Relaxed structures from a DFT study of interstitial P in Ge (Fd-3m)

They can include metastable forms and reference structures, such as a clean host or a free molecule. Learned potentials proposed many of the starting structures, and made any amorphous part.

A periodic cell (Ge54P, charge -3), relaxed in r2SCAN:
55
Lattice="8.5147 -8.5147 0 8.5147 0 8.5147 0 -8.5147 8.5147" pbc="T T T"
Ge 4.93 -3.519 2.021
Ge 2.122 -0.695 2.064
Ge 7.842 -6.288 2.208
Ge 9.205 -10.622 3.501
Ge 6.364 -7.788 3.534
Ge 3.531 -4.933 3.485
Ge 7.793 -9.213 4.947
Ge 4.94 -6.347 4.934
Ge 10.674 -6.289 4.944
Ge 2.107 -3.528 4.928
Ge 7.821 -3.433 4.9
Ge 4.982 -0.596 4.973
Ge 9.166 -13.497 6.348
Ge 6.341 -10.652 6.337
Ge 3.501 -7.808 6.315
Ge 9.24 -7.761 6.332
Ge 6.405 -4.905 6.311
Ge 12.072 -10.595 6.355
Ge 10.602 -3.476 7.571
Ge 7.806 -6.34 7.747
Ge 7.775 -12.054 7.77
Ge 4.938 -9.203 7.755
Ge 10.637 -9.197 7.776
Ge 2.097 -6.381 7.761
Ge 4.972 -3.513 7.762
Ge 15.775 -8.675 8.221
Ge 14.021 -6.942 8.24
Ge 3.477 -10.655 9.129
Ge 9.256 -4.877 9.128
Ge 12.051 -13.461 9.181
Ge 9.202 -10.622 9.197
Ge 6.38 -7.775 9.161
Ge 9.207 -16.236 9.288
Ge 6.399 -13.465 9.261
Ge 14.835 -10.634 9.295
Ge 12.048 -7.845 9.287
Ge 10.639 -6.331 10.533
Ge 10.621 -12.051 10.611
Ge 7.787 -9.194 10.601
Ge 4.954 -6.371 10.59
Ge 7.789 -3.561 10.601
Ge 13.383 -9.293 10.743
Ge 12.026 -16.299 12.024
Ge 6.292 -10.632 11.981
Ge 9.262 -7.722 11.964
Ge 14.887 -13.48 12.057
Ge 9.214 -13.422 12.112
Ge 12.01 -10.679 12.123
Ge 10.567 -9.241 13.414
Ge 13.388 -12.124 13.497
Ge 7.731 -6.463 13.474
Ge 7.293 -8.746 14.369
P 13.716 -15.248 14.55
Ge 12.128 -13.594 15.049
Ge 9.053 -10.457 14.964

A periodic cell (Ge54P, charge -1), relaxed in r2SCAN:
55
Lattice="8.5147 -8.5147 0 8.5147 0 8.5147 0 -8.5147 8.5147" pbc="T T T"
Ge 7.81 -6.377 2.08
Ge 4.976 -3.557 2.119
Ge 2.128 -0.711 2.11
Ge 9.261 -10.657 3.565
Ge 6.379 -7.746 3.558
Ge 3.561 -4.973 3.561
Ge 7.822 -9.199 4.917
Ge 10.663 -6.358 4.909
Ge 4.97 -6.369 5.007
Ge 2.147 -3.564 4.99
Ge 7.795 -3.564 4.987
Ge 4.973 -0.721 4.969
Ge 6.394 -10.59 6.345
Ge 9.237 -7.768 6.346
Ge 9.226 -13.54 6.367
Ge 12.077 -10.649 6.411
Ge 3.556 -7.805 6.425
Ge 6.381 -4.958 6.449
Ge 7.749 -12.08 7.678
Ge 13.505 -6.34 7.689
Ge 4.983 -9.231 7.808
Ge 10.633 -9.198 7.767
Ge 2.108 -6.417 7.825
Ge 7.818 -6.403 7.818
Ge 10.662 -3.58 7.798
Ge 4.926 -3.577 7.858
Ge 7.616 -0.91 7.997
Ge 9.09 -10.642 9.058
Ge 12.056 -7.653 9.081
Ge 9.166 -16.389 9.191
Ge 6.38 -13.472 9.184
Ge 3.553 -10.656 9.222
Ge 6.391 -7.826 9.249
Ge 9.263 -4.997 9.243
Ge 12.006 -13.507 9.277
Ge 14.633 -10.859 9.631
Ge 10.434 -12.033 10.476
Ge 7.816 -9.26 10.611
Ge 13.399 -8.97 10.564
Ge 10.666 -6.403 10.643
Ge 4.991 -6.375 10.665
Ge 7.87 -3.648 10.726
P 13.104 -11.94 11.514
Ge 11.596 -10.209 11.648
Ge 9.204 -13.459 12.045
Ge 12.077 -16.333 12.053
Ge 15.132 -13.747 12.146
Ge 6.395 -10.655 12.07
Ge 9.366 -7.975 12.05
Ge 7.97 -6.64 13.505
Ge 13.804 -12.294 13.57
Ge 10.651 -9.318 13.636
Ge 12.086 -13.449 14.836
Ge 14.938 -16.409 14.963
Ge 9.146 -10.682 15.018

A periodic cell (Ge54P, charge +1), relaxed in r2SCAN:
55
Lattice="8.5147 -8.5147 0 8.5147 0 8.5147 0 -8.5147 8.5147" pbc="T T T"
Ge 7.8 -6.392 2.116
Ge 4.963 -3.552 2.121
Ge 2.122 -0.716 2.118
Ge 9.233 -10.636 3.561
Ge 6.396 -7.796 3.561
Ge 3.553 -4.962 3.558
Ge 10.679 -6.348 4.928
Ge 7.84 -9.191 4.957
Ge 4.97 -6.383 4.958
Ge 2.132 -3.547 4.959
Ge 7.785 -3.547 4.96
Ge 4.966 -0.726 4.959
Ge 9.223 -13.472 6.378
Ge 6.445 -10.582 6.423
Ge 12.058 -10.639 6.38
Ge 3.559 -7.808 6.377
Ge 9.271 -7.758 6.365
Ge 6.391 -4.973 6.382
Ge 7.805 -12.073 7.811
Ge 4.955 -9.226 7.813
Ge 10.67 -9.188 7.777
Ge 2.062 -6.455 7.761
Ge 7.84 -6.363 7.779
Ge 13.488 -6.391 7.814
Ge 4.977 -3.537 7.755
Ge 10.637 -3.545 7.817
Ge 7.751 -0.764 7.835
Ge 12.048 -13.501 9.096
Ge 9.188 -16.357 9.235
Ge 6.385 -13.482 9.234
Ge 3.545 -10.647 9.235
Ge 9.197 -10.568 9.17
Ge 6.457 -7.835 9.171
Ge 12.063 -7.786 9.233
Ge 9.241 -4.971 9.237
Ge 14.858 -10.69 9.272
Ge 10.527 -12.059 10.635
Ge 7.797 -9.232 10.648
Ge 13.496 -9.178 10.627
Ge 4.97 -6.499 10.635
Ge 10.653 -6.378 10.648
Ge 7.847 -3.541 10.635
P 12.777 -12.755 11.355
Ge 12.051 -16.358 12.08
Ge 9.182 -13.491 12.078
Ge 15.022 -13.502 12.073
Ge 6.377 -10.651 12.063
Ge 12.058 -10.519 12.069
Ge 9.233 -7.805 12.057
Ge 10.566 -9.2 13.542
Ge 7.838 -6.471 13.54
Ge 13.49 -12.065 13.608
Ge 14.875 -16.36 14.934
Ge 9.184 -10.672 14.935
Ge 12.044 -13.5 14.958

A periodic cell (Ge54P, charge -2, atomic moments summing to 0.5 μB), relaxed in r2SCAN:
55
Lattice="8.5147 -8.5147 0 8.5147 0 8.5147 0 -8.5147 8.5147" pbc="T T T"
Ge 4.918 -3.523 2.034
Ge 2.126 -0.723 2.069
Ge 7.838 -6.296 2.213
Ge 9.194 -10.62 3.516
Ge 6.361 -7.792 3.543
Ge 3.531 -4.942 3.499
Ge 4.935 -6.358 4.946
Ge 10.636 -6.3 4.928
Ge 2.108 -3.524 4.925
Ge 7.805 -3.449 4.93
Ge 4.949 -0.58 4.94
Ge 7.778 -9.216 4.964
Ge 6.327 -10.658 6.348
Ge 3.492 -7.804 6.337
Ge 9.226 -7.763 6.341
Ge 6.383 -4.911 6.33
Ge 9.171 -13.478 6.361
Ge 12.065 -10.587 6.356
Ge 10.614 -3.519 7.583
Ge 7.769 -12.053 7.783
Ge 4.928 -9.208 7.764
Ge 10.636 -9.191 7.78
Ge 2.093 -6.369 7.776
Ge 7.788 -6.347 7.754
Ge 4.962 -3.503 7.773
Ge 15.883 -8.754 8.161
Ge 14.101 -6.991 8.245
Ge 3.474 -10.674 9.124
Ge 9.25 -4.895 9.122
Ge 12.036 -13.441 9.194
Ge 9.198 -10.615 9.197
Ge 6.369 -7.782 9.171
Ge 9.227 -16.239 9.309
Ge 6.399 -13.474 9.27
Ge 14.845 -10.631 9.293
Ge 12.067 -7.832 9.269
Ge 10.64 -6.327 10.535
Ge 10.613 -12.03 10.629
Ge 7.785 -9.191 10.609
Ge 4.947 -6.359 10.588
Ge 7.811 -3.552 10.585
Ge 13.385 -9.281 10.73
Ge 11.992 -16.277 11.997
Ge 14.868 -13.424 12.016
Ge 6.306 -10.64 11.988
Ge 9.264 -7.729 11.978
Ge 9.206 -13.413 12.108
Ge 12.004 -10.655 12.13
Ge 7.724 -6.379 13.432
Ge 13.379 -12.106 13.483
Ge 10.554 -9.238 13.454
Ge 7.318 -8.725 14.281
P 13.796 -15.241 14.543
Ge 12.12 -13.615 14.998
Ge 9.064 -10.504 14.992

A periodic cell (Ge54P, atomic moments summing to 0.5 μB), relaxed in r2SCAN:
55
Lattice="8.5147 -8.5147 0 8.5147 0 8.5147 0 -8.5147 8.5147" pbc="T T T"
Ge 7.79 -6.412 2.105
Ge 4.965 -3.584 2.12
Ge 2.119 -0.727 2.131
Ge 3.539 -4.996 3.545
Ge 9.234 -10.682 3.553
Ge 6.359 -7.814 3.562
Ge 7.803 -9.246 4.935
Ge 10.641 -6.401 4.932
Ge 4.958 -6.39 4.977
Ge 2.129 -3.584 4.971
Ge 7.771 -3.571 4.978
Ge 4.968 -0.74 4.97
Ge 9.238 -13.535 6.389
Ge 12.056 -10.669 6.387
Ge 6.407 -10.626 6.405
Ge 3.579 -7.796 6.448
Ge 9.21 -7.811 6.364
Ge 6.376 -4.99 6.425
Ge 7.772 -12.105 7.736
Ge 13.487 -6.388 7.733
Ge 4.973 -9.248 7.83
Ge 10.623 -9.239 7.767
Ge 2.156 -6.376 7.842
Ge 7.807 -6.415 7.818
Ge 4.951 -3.562 7.816
Ge 10.643 -3.58 7.825
Ge 7.778 -0.753 7.836
Ge 9.108 -10.662 9.106
Ge 12.058 -7.748 9.114
Ge 9.225 -16.341 9.219
Ge 6.372 -13.506 9.199
Ge 3.545 -10.666 9.245
Ge 12.074 -13.471 9.289
Ge 14.89 -10.691 9.266
Ge 6.384 -7.825 9.253
Ge 9.238 -5.009 9.251
Ge 10.447 -12.075 10.505
Ge 13.476 -9.111 10.525
Ge 7.802 -9.262 10.631
Ge 10.656 -6.437 10.635
Ge 4.99 -6.404 10.681
Ge 7.817 -3.608 10.669
P 13.179 -11.673 11.641
Ge 11.487 -10.152 11.641
Ge 12.071 -16.351 12.067
Ge 15.069 -13.668 12.132
Ge 9.191 -13.487 12.072
Ge 6.375 -10.667 12.059
Ge 9.3 -7.922 12.068
Ge 7.935 -6.543 13.481
Ge 10.625 -9.232 13.639
Ge 13.748 -12.317 13.68
Ge 14.922 -16.363 14.901
Ge 12.032 -13.509 14.901
Ge 9.186 -10.703 14.956

A periodic cell (Ge54P, charge +1), relaxed in r2SCAN:
55
Lattice="8.5147 -8.5147 0 8.5147 0 8.5147 0 -8.5147 8.5147" pbc="T T T"
Ge 4.954 -3.465 2.197
Ge 2.217 -0.727 2.195
Ge 7.866 -6.342 2.346
Ge 9.22 -10.635 3.534
Ge 6.341 -7.858 3.55
Ge 3.559 -4.978 3.535
Ge 2.182 -3.498 4.91
Ge 7.814 -9.221 4.958
Ge 4.974 -6.384 4.957
Ge 10.665 -6.391 5.007
Ge 7.81 -3.537 5.006
Ge 5.023 -0.664 5.008
Ge 9.276 -13.437 6.293
Ge 3.586 -7.862 6.35
Ge 6.339 -10.609 6.35
Ge 12.09 -10.625 6.383
Ge 9.221 -7.81 6.396
Ge 6.389 -4.98 6.394
Ge 7.83 -11.971 7.756
Ge 4.978 -9.219 7.805
Ge 10.638 -9.241 7.789
Ge 2.228 -6.37 7.752
Ge 7.808 -6.392 7.804
Ge 13.411 -6.414 7.791
Ge 4.96 -3.562 7.787
Ge 10.645 -3.553 7.828
Ge 7.789 -0.785 7.79
P 8.385 -14.319 8.674
Ge 9.291 -16.479 9.152
Ge 12.088 -13.488 9.241
Ge 6.223 -13.42 9.152
Ge 14.887 -10.68 9.23
Ge 3.559 -10.638 9.231
Ge 9.227 -10.625 9.244
Ge 6.393 -7.805 9.233
Ge 12.033 -7.829 9.235
Ge 9.222 -4.975 9.237
Ge 10.634 -12.082 10.619
Ge 13.457 -9.259 10.615
Ge 7.815 -9.21 10.645
Ge 4.989 -6.383 10.644
Ge 10.639 -6.393 10.643
Ge 7.806 -3.557 10.642
Ge 12.112 -16.29 12.108
Ge 14.906 -13.48 12.075
Ge 12.044 -10.673 12.056
Ge 6.426 -10.604 12.109
Ge 9.231 -7.807 12.078
Ge 9.297 -13.419 12.176
Ge 13.464 -12.077 13.471
Ge 10.638 -9.252 13.468
Ge 7.817 -6.38 13.47
Ge 12.051 -13.471 14.921
Ge 9.242 -10.663 14.918
Ge 14.95 -16.279 14.96

A periodic cell (Ge54P, atomic moments summing to 0.5 μB), relaxed in r2SCAN:
55
Lattice="8.5147 -8.5147 0 8.5147 0 8.5147 0 -8.5147 8.5147" pbc="T T T"
Ge 7.813 -6.431 2.099
Ge 4.995 -3.585 2.113
Ge 2.155 -0.759 2.103
Ge 9.32 -10.721 3.478
Ge 6.407 -7.848 3.53
Ge 3.544 -4.962 3.526
Ge 7.938 -9.299 4.825
Ge 4.965 -6.383 4.904
Ge 10.616 -6.447 4.963
Ge 2.145 -3.585 4.961
Ge 7.794 -3.619 4.963
Ge 4.968 -0.742 4.974
Ge 6.561 -10.914 6.114
P 5.66 -8.866 6.34
Ge 3.464 -7.778 6.294
Ge 9.22 -13.484 6.413
Ge 12.07 -10.683 6.395
Ge 9.214 -7.884 6.387
Ge 6.358 -5.015 6.394
Ge 7.823 -12.086 7.822
Ge 10.656 -9.261 7.803
Ge 7.756 -6.474 7.785
Ge 2.112 -6.379 7.815
Ge 13.479 -6.43 7.802
Ge 4.966 -3.583 7.811
Ge 10.62 -3.613 7.781
Ge 7.808 -0.752 7.81
Ge 4.678 -8.848 8.337
Ge 9.244 -16.365 9.219
Ge 6.394 -13.522 9.213
Ge 3.522 -10.741 9.238
Ge 14.907 -10.686 9.236
Ge 9.219 -10.641 9.243
Ge 12.06 -7.838 9.239
Ge 9.193 -5.044 9.209
Ge 12.067 -13.498 9.256
Ge 6.434 -7.687 9.469
Ge 10.635 -12.076 10.646
Ge 13.488 -9.26 10.635
Ge 10.642 -6.41 10.639
Ge 7.818 -3.598 10.629
Ge 7.82 -9.251 10.709
Ge 4.965 -6.32 10.761
Ge 12.06 -16.36 12.076
Ge 9.224 -13.527 12.052
Ge 14.933 -13.505 12.104
Ge 6.384 -10.687 12.088
Ge 12.067 -10.667 12.07
Ge 9.239 -7.82 12.095
Ge 13.445 -12.172 13.425
Ge 10.611 -9.289 13.478
Ge 7.818 -6.413 13.513
Ge 14.908 -16.359 14.915
Ge 12.048 -13.546 14.9
Ge 9.199 -10.701 14.904

A periodic cell (Ge54P, charge -1), relaxed in r2SCAN:
55
Lattice="8.5147 -8.5147 0 8.5147 0 8.5147 0 -8.5147 8.5147" pbc="T T T"
Ge 7.765 -6.403 2.006
Ge 4.989 -3.57 2.115
Ge 2.188 -0.67 2.185
Ge 9.222 -10.66 3.508
Ge 6.391 -7.803 3.498
Ge 3.552 -4.97 3.546
Ge 10.441 -6.336 4.817
Ge 7.814 -9.222 4.921
Ge 4.981 -6.396 4.94
Ge 7.819 -3.574 4.928
Ge 2.125 -3.543 4.95
Ge 5.019 -0.733 4.99
Ge 9.249 -13.499 6.384
Ge 12.083 -10.664 6.378
Ge 6.365 -10.604 6.372
Ge 3.556 -7.808 6.377
Ge 9.202 -7.777 6.37
Ge 6.391 -4.971 6.377
Ge 7.798 -12.057 7.741
Ge 10.65 -9.213 7.744
Ge 4.97 -9.206 7.821
Ge 2.144 -6.399 7.811
Ge 7.792 -6.388 7.816
Ge 4.979 -3.56 7.809
Ge 7.987 -0.901 7.806
Ge 13.769 -6.653 7.895
Ge 10.671 -3.585 7.926
Ge 9.259 -16.37 9.225
Ge 6.387 -13.468 9.173
Ge 12.07 -13.487 9.238
Ge 14.95 -10.688 9.238
Ge 9.217 -10.627 9.17
Ge 12.067 -7.793 9.165
Ge 3.573 -10.622 9.276
Ge 6.383 -7.796 9.269
Ge 9.192 -4.991 9.288
Ge 13.506 -9.176 10.52
Ge 10.627 -12.037 10.593
Ge 7.82 -9.24 10.643
Ge 10.669 -6.406 10.627
Ge 4.956 -6.384 10.677
Ge 7.728 -3.641 10.732
Ge 9.095 -13.477 11.902
Ge 12.06 -10.494 11.898
Ge 6.395 -10.676 12.062
Ge 9.26 -7.82 12.061
Ge 12.092 -16.263 12.195
Ge 14.794 -13.553 12.263
Ge 13.421 -11.834 13.341
Ge 10.667 -9.235 13.447
Ge 7.844 -6.451 13.515
P 13.21 -14.664 14.37
Ge 11.618 -13.036 14.476
Ge 9.356 -10.778 14.876
Ge 15.129 -16.554 14.955

A periodic cell (Ge54P, charge -1), relaxed in r2SCAN:
55
Lattice="8.5147 -8.5147 0 8.5147 0 8.5147 0 -8.5147 8.5147" pbc="T T T"
Ge 7.77 -6.369 2.122
Ge 2.101 -0.687 2.094
Ge 4.86 -3.585 2.179
Ge 9.205 -10.609 3.54
Ge 6.36 -7.799 3.545
Ge 3.416 -5.028 3.598
Ge 7.778 -9.211 4.965
Ge 4.918 -6.406 4.963
Ge 10.62 -6.371 4.962
Ge 7.764 -3.557 4.969
Ge 2.044 -3.531 4.99
Ge 4.911 -0.692 4.979
Ge 6.377 -10.621 6.425
Ge 12.013 -10.646 6.405
Ge 3.492 -7.811 6.375
Ge 9.202 -7.795 6.393
Ge 6.325 -4.97 6.386
Ge 9.127 -13.264 6.565
Ge 7.819 -0.641 7.705
Ge 4.949 -9.204 7.797
Ge 10.617 -9.209 7.821
Ge 2.056 -6.363 7.757
Ge 7.764 -6.378 7.792
Ge 13.444 -6.36 7.827
Ge 4.932 -3.541 7.817
Ge 10.633 -3.533 7.774
Ge 7.764 -11.903 7.965
Ge 9.192 -16.291 9.213
Ge 12.003 -13.488 9.224
Ge 3.534 -10.639 9.226
Ge 14.937 -10.596 9.15
Ge 6.355 -7.788 9.241
Ge 12.103 -7.797 9.188
Ge 9.22 -4.963 9.183
Ge 6.335 -13.443 9.266
Ge 9.202 -10.559 9.328
Ge 10.667 -6.411 10.519
Ge 13.503 -9.237 10.605
Ge 4.934 -6.367 10.633
Ge 7.826 -3.505 10.577
Ge 10.642 -12.042 10.659
Ge 7.703 -9.231 10.681
Ge 9.55 -8.159 11.745
Ge 14.925 -13.445 11.984
Ge 12.03 -16.308 12.056
Ge 9.199 -13.469 12.062
Ge 12.214 -10.766 12.06
Ge 6.305 -10.664 12.102
Ge 10.792 -9.414 13.431
Ge 13.578 -12.126 13.483
P 9.458 -7.122 13.681
Ge 16.035 -14.559 13.766
Ge 14.795 -16.266 14.928
Ge 12.061 -13.472 14.896
Ge 9.223 -10.641 14.855

A periodic cell (Ge128P, charge -1), relaxed in r2SCAN:
129
Lattice="11.353 -11.353 0 11.353 0 11.353 0 -11.353 11.353" pbc="T T T"
Ge 10.642 -9.239 2.129
Ge 7.802 -6.399 2.117
Ge 4.96 -3.56 2.129
Ge 2.121 -0.73 2.141
Ge 12.035 -13.51 3.533
Ge 9.213 -10.659 3.53
Ge 6.378 -7.814 3.535
Ge 3.532 -4.978 3.54
Ge 10.631 -12.08 4.958
Ge 7.798 -9.236 4.954
Ge 13.49 -9.216 4.96
Ge 4.958 -6.396 4.958
Ge 10.64 -6.391 4.954
Ge 2.114 -3.558 4.962
Ge 7.801 -3.553 4.958
Ge 4.971 -0.709 4.964
Ge 12.056 -16.34 6.38
Ge 9.182 -13.482 6.367
Ge 14.896 -13.488 6.369
Ge 6.373 -10.65 6.373
Ge 12.052 -10.641 6.361
Ge 3.538 -7.816 6.378
Ge 9.218 -7.812 6.372
Ge 6.38 -4.975 6.375
Ge 10.611 -14.92 7.768
Ge 7.793 -12.062 7.804
Ge 13.474 -12.061 7.781
Ge 4.959 -9.235 7.799
Ge 10.636 -9.231 7.796
Ge 16.339 -9.193 7.772
Ge 2.121 -6.403 7.806
Ge 7.799 -6.396 7.798
Ge 13.467 -6.391 7.8
Ge 4.961 -3.554 7.795
Ge 10.637 -3.559 7.8
Ge 7.805 -0.718 7.804
Ge 12.087 -19.193 9.242
Ge 14.895 -16.33 9.214
Ge 6.39 -13.485 9.235
Ge 12.033 -13.486 9.177
Ge 17.736 -13.49 9.216
Ge 3.55 -10.668 9.217
Ge 9.21 -10.641 9.22
Ge 14.898 -10.618 9.176
Ge 6.377 -7.812 9.22
Ge 12.046 -7.806 9.22
Ge 9.215 -4.976 9.222
Ge 9.263 -16.329 9.258
Ge 10.65 -17.759 10.643
Ge 7.806 -14.922 10.639
Ge 13.454 -14.902 10.603
Ge 10.636 -12.072 10.625
Ge 16.305 -12.049 10.601
Ge 13.477 -9.23 10.624
Ge 4.96 -6.394 10.644
Ge 16.325 -6.404 10.647
Ge 7.797 -3.557 10.645
Ge 4.969 -12.073 10.653
Ge 2.148 -9.252 10.657
Ge 19.161 -9.261 10.658
Ge 7.796 -9.226 10.65
Ge 10.631 -6.394 10.651
Ge 13.467 -3.571 10.663
Ge 10.651 -0.759 10.665
Ge 12.036 -16.33 12.014
Ge 9.215 -13.49 12.045
Ge 14.871 -13.466 12.005
Ge 12.049 -10.643 12.043
Ge 17.73 -10.643 12.027
Ge 12.062 -22.018 12.066
Ge 9.225 -19.176 12.057
Ge 14.911 -19.184 12.063
Ge 6.378 -16.327 12.06
Ge 17.733 -16.329 12.066
Ge 3.54 -13.492 12.064
Ge 20.588 -13.525 12.079
Ge 6.374 -10.646 12.068
Ge 9.205 -7.8 12.078
Ge 14.89 -7.811 12.051
Ge 12.034 -4.97 12.083
Ge 13.415 -17.759 13.389
Ge 16.28 -14.878 13.423
Ge 19.16 -12.024 13.398
Ge 10.638 -14.914 13.458
Ge 7.809 -12.073 13.467
Ge 13.468 -12.064 13.461
Ge 4.987 -9.219 13.505
Ge 10.637 -9.234 13.477
Ge 16.317 -9.234 13.462
Ge 7.78 -6.395 13.511
Ge 13.472 -6.403 13.47
Ge 10.584 -3.622 13.545
Ge 14.763 -16.297 14.747
Ge 17.694 -13.366 14.755
Ge 14.899 -22.002 14.892
Ge 12.06 -19.161 14.883
Ge 9.217 -16.326 14.886
Ge 6.382 -13.484 14.889
Ge 12.043 -13.482 14.88
Ge 9.2 -10.643 14.894
Ge 14.884 -10.639 14.882
Ge 12.051 -7.803 14.895
Ge 17.721 -19.132 14.968
Ge 20.485 -16.364 15.03
Ge 16.132 -17.663 16.174
Ge 19.053 -14.722 16.2
Ge 13.462 -14.901 16.289
Ge 10.631 -12.07 16.298
Ge 16.303 -12.056 16.292
Ge 13.473 -9.232 16.305
Ge 7.832 -9.209 16.365
Ge 10.629 -6.446 16.377
P 18.811 -17.599 17.39
Ge 17.329 -15.931 17.386
Ge 17.747 -21.996 17.735
Ge 14.902 -19.122 17.719
Ge 12.057 -16.32 17.725
Ge 9.222 -13.488 17.731
Ge 14.902 -13.5 17.72
Ge 12.144 -10.748 17.712
Ge 20.811 -19.407 17.827
Ge 13.519 -12.12 19.147
Ge 16.254 -14.863 19.221
Ge 10.816 -9.426 19.222
Ge 19.494 -18.091 19.418
Ge 20.592 -22.049 20.606
Ge 17.747 -19.212 20.631
Ge 14.879 -16.346 20.597
Ge 12.07 -13.506 20.573

A periodic cell (Ge128P, charge +1), relaxed in r2SCAN:
129
Lattice="11.353 -11.353 0 11.353 0 11.353 0 -11.353 11.353" pbc="T T T"
Ge 10.644 -9.221 2.13
Ge 7.806 -6.385 2.134
Ge 4.97 -3.547 2.13
Ge 2.115 -0.724 2.128
Ge 12.053 -13.491 3.547
Ge 9.225 -10.638 3.548
Ge 3.551 -4.964 3.548
Ge 6.386 -7.804 3.551
Ge 10.65 -12.057 4.962
Ge 7.807 -9.222 4.969
Ge 13.457 -9.237 4.967
Ge 4.968 -6.385 4.968
Ge 10.639 -6.388 4.966
Ge 7.802 -3.553 4.967
Ge 2.134 -3.542 4.963
Ge 4.956 -0.732 4.967
Ge 12.087 -16.306 6.391
Ge 9.237 -13.453 6.39
Ge 14.893 -13.486 6.39
Ge 12.055 -10.65 6.391
Ge 6.387 -10.637 6.389
Ge 3.552 -7.803 6.389
Ge 9.223 -7.804 6.389
Ge 6.384 -4.968 6.388
Ge 10.669 -14.875 7.792
Ge 7.802 -12.057 7.809
Ge 13.49 -12.054 7.807
Ge 4.963 -9.228 7.81
Ge 10.641 -9.226 7.807
Ge 16.339 -9.205 7.789
Ge 2.133 -6.389 7.809
Ge 7.802 -6.389 7.807
Ge 13.459 -6.387 7.817
Ge 10.642 -3.55 7.804
Ge 4.966 -3.55 7.806
Ge 7.806 -0.731 7.816
Ge 12.073 -19.155 9.236
Ge 14.901 -16.321 9.223
Ge 6.387 -13.471 9.234
Ge 12.075 -13.468 9.227
Ge 17.734 -13.487 9.23
Ge 3.546 -10.645 9.228
Ge 9.222 -10.642 9.225
Ge 14.916 -10.627 9.207
Ge 6.382 -7.808 9.223
Ge 12.055 -7.809 9.23
Ge 9.221 -4.968 9.222
Ge 9.284 -16.26 9.26
Ge 13.485 -14.901 10.639
Ge 4.962 -12.064 10.65
Ge 10.644 -12.06 10.639
Ge 16.32 -12.052 10.635
Ge 2.128 -9.232 10.65
Ge 7.802 -9.226 10.64
Ge 13.491 -9.224 10.635
Ge 4.965 -6.388 10.639
Ge 10.647 -6.383 10.641
Ge 7.809 -3.543 10.641
Ge 10.652 -17.745 10.654
Ge 7.8 -14.892 10.653
Ge 19.16 -9.235 10.67
Ge 16.31 -6.385 10.671
Ge 13.467 -3.546 10.663
Ge 10.646 -0.725 10.662
Ge 17.735 -16.309 12.04
Ge 14.896 -13.467 12.046
Ge 12.074 -10.645 12.048
Ge 9.232 -7.807 12.041
Ge 12.059 -21.996 12.068
Ge 9.224 -19.155 12.068
Ge 14.89 -19.151 12.054
Ge 6.388 -16.318 12.068
Ge 12.063 -16.311 12.058
Ge 3.547 -13.483 12.067
Ge 9.231 -13.48 12.058
Ge 20.577 -13.493 12.076
Ge 6.391 -10.651 12.056
Ge 17.735 -10.649 12.07
Ge 14.893 -7.809 12.071
Ge 12.05 -4.967 12.076
Ge 4.904 -9.284 13.446
Ge 7.82 -6.37 13.431
Ge 13.47 -17.741 13.473
Ge 10.642 -14.902 13.482
Ge 16.333 -14.873 13.456
Ge 7.804 -12.074 13.474
Ge 13.485 -12.059 13.481
Ge 19.163 -12.057 13.48
Ge 10.669 -9.21 13.458
Ge 16.32 -9.225 13.489
Ge 13.487 -6.382 13.481
Ge 10.624 -3.568 13.505
Ge 17.729 -19.171 14.766
Ge 14.865 -16.259 14.843
Ge 9.284 -10.678 14.844
Ge 14.874 -22.022 14.916
Ge 12.059 -19.155 14.9
Ge 9.224 -16.318 14.902
Ge 20.554 -16.341 14.924
Ge 6.387 -13.484 14.9
Ge 12.064 -13.479 14.894
Ge 17.736 -13.457 14.891
Ge 14.899 -10.643 14.905
Ge 12.083 -7.805 14.893
Ge 16.184 -17.736 16.313
Ge 13.47 -14.892 16.327
Ge 19.18 -14.841 16.304
Ge 10.651 -12.076 16.327
Ge 16.322 -12.055 16.326
Ge 7.813 -9.354 16.313
Ge 13.488 -9.222 16.326
Ge 10.699 -6.366 16.308
P 18.448 -18.434 17.039
Ge 20.715 -19.171 17.747
Ge 12.056 -16.322 17.737
Ge 17.73 -16.177 17.744
Ge 9.221 -13.489 17.737
Ge 14.891 -13.47 17.734
Ge 12.073 -10.653 17.734
Ge 17.721 -22.046 17.755
Ge 14.845 -19.178 17.757
Ge 16.256 -14.868 19.22
Ge 13.478 -12.067 19.167
Ge 10.68 -9.287 19.222
Ge 19.166 -17.736 19.299
Ge 20.561 -22.024 20.606
Ge 17.719 -19.177 20.635
Ge 14.872 -16.336 20.607
Ge 12.057 -13.487 20.581
